Relaxed structures: IrCo4

Films of IrCo4 with (001) faces were cut to different thicknesses. Each has the bulk's composition, and bare surfaces. Indices refer to the conventional cell of the ordered crystal (C2/m). On the cubic axes of the simpler crystal in which Co and Ir aren't told apart, (001) is of the type {311}. The in-plane lattice was held at the bulk's, and all atoms relaxed.

The (001) surface of IrCo4 (C2/m), 5.4 Å film, spin-polarized, relaxed in PBE (GPAW):
5
Lattice="2.5897 0 0 -1.2949 4.2389 0 0 0 17.3898" pbc="T T F"
Co 1.295 2.708 6.598
Co 0 0.859 7.555
Ir 0 3.176 8.695
Co 1.295 1.255 9.834
Co 1.295 3.645 10.792

The (001) surface of IrCo4 (C2/m), 10.7 Å film, spin-polarized, relaxed in PBE (GPAW):
10
Lattice="2.5897 0 0 -1.2949 4.2389 0 0 0 22.753" pbc="T T F"
Co 1.295 2.708 6.599
Co 0 0.842 7.508
Ir 0 3.181 8.687
Co 1.295 1.239 9.789
Co 1.295 3.605 10.91
Co 0 1.685 11.843
Co 0 4.051 12.964
Ir 1.295 2.109 14.066
Co 0 0.209 15.245
Co 0 2.582 16.154

The (001) surface of IrCo4 (C2/m), 16.1 Å film, spin-polarized, relaxed in PBE (GPAW):
15
Lattice="2.5897 0 0 -1.2949 4.2389 0 0 0 28.1163" pbc="T T F"
Co 1.295 2.722 6.583
Co 0 0.859 7.503
Ir 0 3.194 8.669
Co 1.295 1.254 9.782
Co 1.295 3.608 10.891
Co 0 1.686 11.855
Co 0 4.038 12.934
Ir 1.295 2.114 14.058
Co 0 0.189 15.182
Co 0 2.541 16.261
Co 1.295 0.619 17.225
Co 1.295 2.973 18.334
Ir 0 1.033 19.447
Co 0 3.368 20.613
Co 1.295 1.506 21.533
